Relaxed structures: TiTa2W8

The outermost plane of W on both faces of a (001) film of TiTa2W8 was replaced by Nb or Mo. The film has 22 atoms in its cell. They relaxed, at the in-plane lattice that an earlier step gave it.

A (001) film of TiTa2W8, about 14 Å thick (on the ordered crystal's own axes), relaxed in PBEsol:
22
Lattice="3.1614 0 0 -1.5807 8.0864 0 0 0 26.0296" pbc="T T F"
W 1.581 5.689 6.728
Ta 1.581 2.533 7.208
W 0 7.438 7.705
W 0 4.376 8.368
W 0 1.215 8.952
Ti 1.581 6.211 9.614
W 1.581 3.134 10.208
W 0 8.073 10.817
W 0 4.953 11.492
Ta 0 1.848 12.053
W 1.581 6.798 12.683
W 1.581 3.731 13.346
Ta 1.581 0.595 13.977
W 0 5.576 14.538
W 0 2.457 15.213
W 1.581 7.395 15.822
Ti 1.581 4.319 16.416
W 1.581 1.228 17.077
W 0 6.153 17.661
W 0 3.091 18.324
Ta 1.581 7.996 18.821
W 1.581 4.84 19.301

A (001) film of TiTa2W8, about 14 Å thick (on the ordered crystal's own axes), relaxed in r2SCAN:
22
Lattice="3.1614 0 0 -1.5807 8.0864 0 0 0 26.0296" pbc="T T F"
W 1.581 5.705 6.649
Ta 1.581 2.549 7.155
W 0 7.445 7.64
W 0 4.385 8.31
W 0 1.225 8.915
Ti 1.581 6.219 9.573
W 1.581 3.144 10.176
W 0 8.08 10.794
W 0 4.954 11.476
Ta 0 1.851 12.04
W 1.581 6.798 12.676
W 1.581 3.731 13.354
Ta 1.581 0.592 13.99
W 0 5.575 14.553
W 0 2.449 15.236
W 1.581 7.385 15.853
Ti 1.581 4.31 16.456
W 1.581 1.218 17.114
W 0 6.145 17.719
W 0 3.084 18.389
Ta 1.581 7.98 18.875
W 1.581 4.824 19.381

A (001) film of TiTa2W8, about 14 Å thick (on the ordered crystal's own axes), with Nb for the outermost W, relaxed in PBEsol:
22
Lattice="3.1614 0 0 -1.5807 8.0864 0 0 0 25.5729" pbc="T T F"
Nb 1.581 5.708 6.386
Ta 1.581 2.524 6.974
W 0 7.486 7.498
W 0 4.37 8.133
W 0 1.202 8.729
Ti 1.581 6.199 9.372
W 1.581 3.139 9.966
W 0 8.063 10.603
W 0 4.95 11.263
Ta 0 1.845 11.822
W 1.581 6.798 12.46
W 1.581 3.732 13.113
Ta 1.581 0.597 13.751
W 0 5.579 14.31
W 0 2.466 14.97
W 1.581 7.39 15.607
Ti 1.581 4.33 16.201
W 1.581 1.241 16.844
W 0 6.159 17.44
W 0 3.043 18.075
Ta 1.581 8.006 18.599
Nb 1.581 4.821 19.187

A (001) film of TiTa2W8, about 14 Å thick (on the ordered crystal's own axes), with Nb for the outermost W, relaxed in r2SCAN:
22
Lattice="3.1614 0 0 -1.5807 8.0864 0 0 0 25.5729" pbc="T T F"
Nb 1.581 5.737 6.3
Ta 1.581 2.539 6.917
W 0 7.511 7.436
W 0 4.379 8.073
W 0 1.215 8.694
Ti 1.581 6.211 9.332
W 1.581 3.152 9.932
W 0 8.073 10.582
W 0 4.952 11.247
Ta 0 1.849 11.809
W 1.581 6.798 12.453
W 1.581 3.731 13.12
Ta 1.581 0.593 13.764
W 0 5.577 14.326
W 0 2.457 14.991
W 1.581 7.377 15.641
Ti 1.581 4.318 16.241
W 1.581 1.228 16.879
W 0 6.15 17.5
W 0 3.018 18.137
Ta 1.581 7.99 18.656
Nb 1.581 4.793 19.273

A (001) film of TiTa2W8, about 14 Å thick (on the ordered crystal's own axes), with Mo for the outermost W, relaxed in PBEsol:
22
Lattice="3.1614 0 0 -1.5807 8.0864 0 0 0 25.5729" pbc="T T F"
Mo 1.581 5.716 6.489
Ta 1.581 2.53 6.988
W 0 7.42 7.479
W 0 4.381 8.134
W 0 1.212 8.725
Ti 1.581 6.206 9.389
W 1.581 3.134 9.975
W 0 8.07 10.589
W 0 4.951 11.264
Ta 0 1.848 11.824
W 1.581 6.798 12.455
W 1.581 3.732 13.118
Ta 1.581 0.595 13.749
W 0 5.578 14.309
W 0 2.459 14.984
W 1.581 7.396 15.598
Ti 1.581 4.323 16.184
W 1.581 1.231 16.848
W 0 6.149 17.439
W 0 3.109 18.094
Ta 1.581 7.999 18.585
Mo 1.581 4.813 19.084

A (001) film of TiTa2W8, about 14 Å thick (on the ordered crystal's own axes), with Mo for the outermost W, relaxed in r2SCAN:
22
Lattice="3.1614 0 0 -1.5807 8.0864 0 0 0 25.5729" pbc="T T F"
Mo 1.581 5.737 6.403
Ta 1.581 2.542 6.935
W 0 7.43 7.413
W 0 4.388 8.074
W 0 1.223 8.69
Ti 1.581 6.215 9.347
W 1.581 3.144 9.943
W 0 8.079 10.567
W 0 4.952 11.248
Ta 0 1.852 11.811
W 1.581 6.798 12.448
W 1.581 3.732 13.125
Ta 1.581 0.591 13.762
W 0 5.577 14.325
W 0 2.451 15.006
W 1.581 7.385 15.63
Ti 1.581 4.314 16.226
W 1.581 1.22 16.883
W 0 6.141 17.499
W 0 3.099 18.16
Ta 1.581 7.987 18.638
Mo 1.581 4.792 19.17
